Relaxed structures: In4AlSb5

In In4AlSb5, a fraction x of the Sb atoms was replaced by P. Every composition used one cell of 10 atoms with 5 of these sites, and the atoms and the lattice relaxed.

In4AlSb5 (Imm2), relaxed in LDA (VASP):
{"group": "Imm2", "cell": {"a": 4.533, "b": 22.587, "c": 6.37}, "sites": [["Al", "2a", 0, 0, 0.0002], ["In", "4d", 0, 0.1978, 0.9989], ["In", "4d", 0, 0.4026, 0.0004], ["Sb", "2b", 0, 0.5, 0.2729], ["Sb", "4d", 0, 0.0952, 0.2444], ["Sb", "4d", 0, 0.3001, 0.2448]]}

In4AlSb5 (Imm2), relaxed in BEEF-vdW (VASP):
{"group": "Imm2", "cell": {"a": 4.673, "b": 23.335, "c": 6.584}, "sites": [["Al", "2a", 0, 0, 0.9979], ["In", "4d", 0, 0.1974, 0.0019], ["In", "4d", 0, 0.4033, 0.999], ["Sb", "2b", 0, 0.5, 0.7224], ["Sb", "4d", 0, 0.0943, 0.7568], ["Sb", "4d", 0, 0.3001, 0.7571]]}

In4AlSb5 (Imm2), relaxed in r2SCAN+D3(BJ) (our DFT code):
{"group": "Imm2", "cell": {"a": 4.565, "b": 22.783, "c": 6.427}, "sites": [["Al", "2a", 0, 0, 0.9992], ["In", "4d", 0, 0.1976, 0.0012], ["In", "4d", 0, 0.4029, 0.9993], ["Sb", "2b", 0, 0.5, 0.7249], ["Sb", "4d", 0, 0.0948, 0.7564], ["Sb", "4d", 0, 0.3001, 0.7561]]}

In4AlSb5 (Imm2), relaxed in HSE03 (our DFT code):
{"group": "Imm2", "cell": {"a": 4.581, "b": 22.907, "c": 6.478}, "sites": [["Al", "2a", 0, 0, 0.0016], ["In", "4d", 0, 0.1977, 0.9987], ["In", "4d", 0, 0.4029, 0.0008], ["Sb", "2b", 0, 0.5, 0.2745], ["Sb", "4d", 0, 0.0949, 0.2435], ["Sb", "4d", 0, 0.3001, 0.2439]]}

In4AlSb3P2 (Cm), relaxed in r2SCAN (our DFT code):
{"group": "Cm", "cell": {"a": 22.713, "b": 4.402, "c": 6.206, "beta": 105.48}, "sites": [["Al", "2a", 0.0105, 0, 0.9918], ["In", "2a", 0.0957, 0.5, 0.6234], ["In", "2a", 0.1976, 0, 0.1803], ["In", "2a", 0.3029, 0.5, 0.8304], ["In", "2a", 0.3925, 0, 0.3748], ["P", "2a", 0.0984, 0, 0.8549], ["P", "2a", 0.296, 0, 0.0481], ["Sb", "2a", 0.0002, 0.5, 0.2248], ["Sb", "2a", 0.1998, 0.5, 0.4591], ["Sb", "2a", 0.4063, 0.5, 0.6624]]}

In4AlSb3P2 (Cm), relaxed in PBEsol (our DFT code):
{"group": "Cm", "cell": {"a": 22.599, "b": 4.383, "c": 6.17, "beta": 105.48}, "sites": [["Al", "2a", 0.4891, 0.5, 0.0073], ["In", "2a", 0.108, 0.5, 0.6253], ["In", "2a", 0.197, 0, 0.1695], ["In", "2a", 0.3024, 0.5, 0.8198], ["In", "2a", 0.4044, 0, 0.3764], ["P", "2a", 0.2042, 0.5, 0.953], ["P", "2a", 0.4011, 0.5, 0.1458], ["Sb", "2a", 0.0002, 0.5, 0.7747], ["Sb", "2a", 0.0935, 0, 0.3374], ["Sb", "2a", 0.3002, 0, 0.5409]]}

In4AlSb3P2 (Cm), relaxed in BEEF-vdW (VASP):
{"group": "Cm", "cell": {"a": 23.068, "b": 4.469, "c": 6.309, "beta": 105.49}, "sites": [["Al", "2a", 0.4887, 0.5, 0.0085], ["In", "2a", 0.1077, 0.5, 0.6257], ["In", "2a", 0.1969, 0, 0.1686], ["In", "2a", 0.3027, 0.5, 0.8198], ["In", "2a", 0.4047, 0, 0.3769], ["P", "2a", 0.2042, 0.5, 0.9515], ["P", "2a", 0.4019, 0.5, 0.1448], ["Sb", "2a", 0.093, 0, 0.3361], ["Sb", "2a", 0.3002, 0, 0.5401], ["Sb", "2a", 0.5, 0, 0.7778]]}

In4AlSb3P2 (Cm), relaxed in r2SCAN+D3(BJ) (our DFT code):
{"group": "Cm", "cell": {"a": 22.601, "b": 4.38, "c": 6.175, "beta": 105.47}, "sites": [["Al", "2a", 0.0106, 0, 0.9922], ["In", "2a", 0.0957, 0.5, 0.6235], ["In", "2a", 0.1975, 0, 0.1801], ["In", "2a", 0.303, 0.5, 0.8304], ["In", "2a", 0.3924, 0, 0.3746], ["P", "2a", 0.0985, 0, 0.8547], ["P", "2a", 0.2959, 0, 0.0476], ["Sb", "2a", 0.0001, 0.5, 0.225], ["Sb", "2a", 0.1999, 0.5, 0.4593], ["Sb", "2a", 0.4065, 0.5, 0.6627]]}

In4AlSb3P2 (Cm), relaxed in HSE03 (our DFT code):
{"group": "Cm", "cell": {"a": 22.719, "b": 4.394, "c": 6.219, "beta": 105.52}, "sites": [["Al", "2a", 0.0105, 0, 0.9915], ["In", "2a", 0.0957, 0.5, 0.6232], ["In", "2a", 0.1976, 0, 0.1804], ["In", "2a", 0.3028, 0.5, 0.8301], ["In", "2a", 0.3926, 0, 0.3748], ["P", "2a", 0.0985, 0, 0.8549], ["P", "2a", 0.2961, 0, 0.0483], ["Sb", "2a", 0.0002, 0.5, 0.2251], ["Sb", "2a", 0.1998, 0.5, 0.4592], ["Sb", "2a", 0.4063, 0.5, 0.6625]]}

In4AlSb3P2 (Cm), relaxed in LDA (SIESTA):
{"group": "Cm", "cell": {"a": 22.458, "b": 4.356, "c": 6.128, "beta": 105.49}, "sites": [["Al", "2a", 0.4895, 0.5, 0.0064], ["In", "2a", 0.1076, 0.5, 0.6244], ["In", "2a", 0.1971, 0, 0.1707], ["In", "2a", 0.3024, 0.5, 0.8197], ["In", "2a", 0.4043, 0, 0.3769], ["P", "2a", 0.204, 0.5, 0.953], ["P", "2a", 0.4013, 0.5, 0.1457], ["Sb", "2a", 0.0001, 0.5, 0.7742], ["Sb", "2a", 0.0935, 0, 0.3374], ["Sb", "2a", 0.3002, 0, 0.5414]]}

In4AlSb2P3 (Cm), relaxed in r2SCAN (our DFT code):
{"group": "Cm", "cell": {"a": 22.2, "b": 4.311, "c": 6.08, "beta": 105.74}, "sites": [["Al", "2a", 0, 0, 0.9665], ["In", "2a", 0.0962, 0.5, 0.6129], ["In", "2a", 0.1966, 0, 0.17], ["In", "2a", 0.3121, 0.5, 0.8364], ["In", "2a", 0.3947, 0, 0.4152], ["P", "2a", 0.0936, 0, 0.8468], ["P", "2a", 0.3009, 0, 0.0591], ["P", "2a", 0.4056, 0.5, 0.6627], ["Sb", "2a", 0.2044, 0.5, 0.4635], ["Sb", "2a", 0.4959, 0, 0.2169]]}

In4AlSb2P3 (Cm), relaxed in PBEsol (our DFT code):
{"group": "Cm", "cell": {"a": 22.089, "b": 4.293, "c": 6.046, "beta": 105.74}, "sites": [["Al", "2a", 0.0001, 0, 0.9666], ["In", "2a", 0.0962, 0.5, 0.6127], ["In", "2a", 0.1965, 0, 0.1699], ["In", "2a", 0.3124, 0.5, 0.8375], ["In", "2a", 0.3943, 0, 0.4156], ["P", "2a", 0.0939, 0, 0.8461], ["P", "2a", 0.3007, 0, 0.0588], ["P", "2a", 0.4055, 0.5, 0.6619], ["Sb", "2a", 0.2047, 0.5, 0.4639], ["Sb", "2a", 0.4955, 0, 0.2172]]}

In4AlSb2P3 (Cm), relaxed in LDA (VASP):
{"group": "Cm", "cell": {"a": 21.926, "b": 4.261, "c": 5.999, "beta": 105.74}, "sites": [["Al", "2a", 0.0002, 0, 0.9667], ["In", "2a", 0.0964, 0.5, 0.6128], ["In", "2a", 0.1966, 0, 0.1697], ["In", "2a", 0.3122, 0.5, 0.837], ["In", "2a", 0.3941, 0, 0.4156], ["P", "2a", 0.0942, 0, 0.846], ["P", "2a", 0.3007, 0, 0.0584], ["P", "2a", 0.4053, 0.5, 0.6616], ["Sb", "2a", 0.2047, 0.5, 0.4634], ["Sb", "2a", 0.4955, 0, 0.2186]]}

In4AlSb2P3 (Cm), relaxed in BEEF-vdW (VASP):
{"group": "Cm", "cell": {"a": 22.506, "b": 4.37, "c": 6.173, "beta": 105.75}, "sites": [["Al", "2a", 0.5, 0.5, 0.9646], ["In", "2a", 0.0957, 0.5, 0.6124], ["In", "2a", 0.1962, 0, 0.1693], ["In", "2a", 0.3127, 0.5, 0.8382], ["In", "2a", 0.3949, 0, 0.4157], ["P", "2a", 0.093, 0, 0.8465], ["P", "2a", 0.3009, 0, 0.0604], ["P", "2a", 0.4062, 0.5, 0.6641], ["Sb", "2a", 0.2046, 0.5, 0.4647], ["Sb", "2a", 0.4958, 0, 0.2142]]}

In4AlSb2P3 (Cm), relaxed in r2SCAN+D3(BJ) (our DFT code):
{"group": "Cm", "cell": {"a": 22.093, "b": 4.29, "c": 6.05, "beta": 105.73}, "sites": [["Al", "2a", 0, 0, 0.9667], ["In", "2a", 0.0962, 0.5, 0.6126], ["In", "2a", 0.1964, 0, 0.1696], ["In", "2a", 0.3123, 0.5, 0.8369], ["In", "2a", 0.3946, 0, 0.4154], ["P", "2a", 0.0936, 0, 0.8465], ["P", "2a", 0.3008, 0, 0.059], ["P", "2a", 0.4057, 0.5, 0.6625], ["Sb", "2a", 0.2046, 0.5, 0.4638], ["Sb", "2a", 0.4958, 0, 0.217]]}

In4AlSb2P3 (Cm), relaxed in HSE03 (our DFT code):
{"group": "Cm", "cell": {"a": 22.202, "b": 4.304, "c": 6.092, "beta": 105.78}, "sites": [["Al", "2a", 0.5, 0.5, 0.9663], ["In", "2a", 0.0961, 0.5, 0.6129], ["In", "2a", 0.1967, 0, 0.1703], ["In", "2a", 0.312, 0.5, 0.8362], ["In", "2a", 0.3948, 0, 0.4149], ["P", "2a", 0.0938, 0, 0.8469], ["P", "2a", 0.3009, 0, 0.0592], ["P", "2a", 0.4055, 0.5, 0.6625], ["Sb", "2a", 0.2043, 0.5, 0.4635], ["Sb", "2a", 0.4959, 0, 0.2172]]}

In4AlSbP4 (Imm2), relaxed in r2SCAN (our DFT code):
{"group": "Imm2", "cell": {"a": 4.223, "b": 20.921, "c": 5.956}, "sites": [["Al", "2a", 0, 0, 0.042], ["In", "4d", 0, 0.197, 0.9875], ["In", "4d", 0, 0.3946, 0.9902], ["P", "4d", 0, 0.0981, 0.2444], ["P", "4d", 0, 0.2961, 0.2423], ["Sb", "2b", 0, 0.5, 0.2792]]}

In4AlSbP4 (Imm2), relaxed in PBEsol (our DFT code):
{"group": "Imm2", "cell": {"a": 4.206, "b": 20.833, "c": 5.924}, "sites": [["Al", "2a", 0, 0, 0.0424], ["In", "4d", 0, 0.197, 0.9871], ["In", "4d", 0, 0.3944, 0.9901], ["P", "4d", 0, 0.0984, 0.2449], ["P", "4d", 0, 0.2959, 0.2425], ["Sb", "2b", 0, 0.5, 0.2783]]}

In4AlSbP4 (Imm2), relaxed in BEEF-vdW (VASP):
{"group": "Imm2", "cell": {"a": 4.276, "b": 21.169, "c": 6.032}, "sites": [["Al", "2a", 0, 0, 0.9563], ["In", "4d", 0, 0.1968, 0.0131], ["In", "4d", 0, 0.3947, 0.0099], ["P", "4d", 0, 0.0977, 0.7562], ["P", "4d", 0, 0.296, 0.7585], ["Sb", "2b", 0, 0.5, 0.7184]]}

In4AlSbP4 (Imm2), relaxed in r2SCAN+D3(BJ) (our DFT code):
{"group": "Imm2", "cell": {"a": 4.203, "b": 20.824, "c": 5.928}, "sites": [["Al", "2a", 0, 0, 0.042], ["In", "4d", 0, 0.1969, 0.9874], ["In", "4d", 0, 0.3945, 0.9902], ["P", "4d", 0, 0.0981, 0.2445], ["P", "4d", 0, 0.296, 0.2424], ["Sb", "2b", 0, 0.5, 0.279]]}

In4AlSbP4 (Imm2), relaxed in HSE03 (our DFT code):
{"group": "Imm2", "cell": {"a": 4.217, "b": 20.924, "c": 5.965}, "sites": [["Al", "2a", 0, 0, 0.9579], ["In", "4d", 0, 0.1971, 0.0124], ["In", "4d", 0, 0.3947, 0.0097], ["P", "4d", 0, 0.0982, 0.7556], ["P", "4d", 0, 0.2962, 0.7579], ["Sb", "2b", 0, 0.5, 0.721]]}

In4AlSbP4 (Imm2), relaxed in LDA (SIESTA):
{"group": "Imm2", "cell": {"a": 4.184, "b": 20.734, "c": 5.891}, "sites": [["Al", "2a", 0, 0, 0.0405], ["In", "4d", 0, 0.197, 0.9879], ["In", "4d", 0, 0.3944, 0.9903], ["P", "4d", 0, 0.0982, 0.2448], ["P", "4d", 0, 0.296, 0.2429], ["Sb", "2b", 0, 0.5, 0.2776]]}

In4AlP5 (Imm2), relaxed in LDA (VASP):
{"group": "Imm2", "cell": {"a": 4.073, "b": 20.337, "c": 5.738}, "sites": [["Al", "2a", 0, 0, 0.9987], ["In", "4d", 0, 0.1975, 0.001], ["In", "4d", 0, 0.4035, 0.9994], ["P", "2b", 0, 0.5, 0.7198], ["P", "4d", 0, 0.0939, 0.7584], ["P", "4d", 0, 0.3003, 0.757]]}

In4AlP5 (Imm2), relaxed in BEEF-vdW (VASP):
{"group": "Imm2", "cell": {"a": 4.157, "b": 20.803, "c": 5.873}, "sites": [["Al", "2a", 0, 0, 0.0027], ["In", "4d", 0, 0.1972, 0.9986], ["In", "4d", 0, 0.404, 0.001], ["P", "2b", 0, 0.5, 0.2841], ["P", "4d", 0, 0.093, 0.2402], ["P", "4d", 0, 0.3003, 0.2418]]}

In4AlP5 (Imm2), relaxed in r2SCAN+D3(BJ) (our DFT code):
{"group": "Imm2", "cell": {"a": 4.096, "b": 20.489, "c": 5.783}, "sites": [["Al", "2a", 0, 0, 0.002], ["In", "4d", 0, 0.1973, 0.999], ["In", "4d", 0, 0.4037, 0.0008], ["P", "2b", 0, 0.5, 0.2818], ["P", "4d", 0, 0.0935, 0.241], ["P", "4d", 0, 0.3003, 0.2423]]}

In4AlP5 (Imm2), relaxed in HSE03 (our DFT code):
{"group": "Imm2", "cell": {"a": 4.112, "b": 20.579, "c": 5.817}, "sites": [["Al", "2a", 0, 0, 0.0027], ["In", "4d", 0, 0.1974, 0.9986], ["In", "4d", 0, 0.4037, 0.0009], ["P", "2b", 0, 0.5, 0.2812], ["P", "4d", 0, 0.0936, 0.2412], ["P", "4d", 0, 0.3003, 0.2424]]}
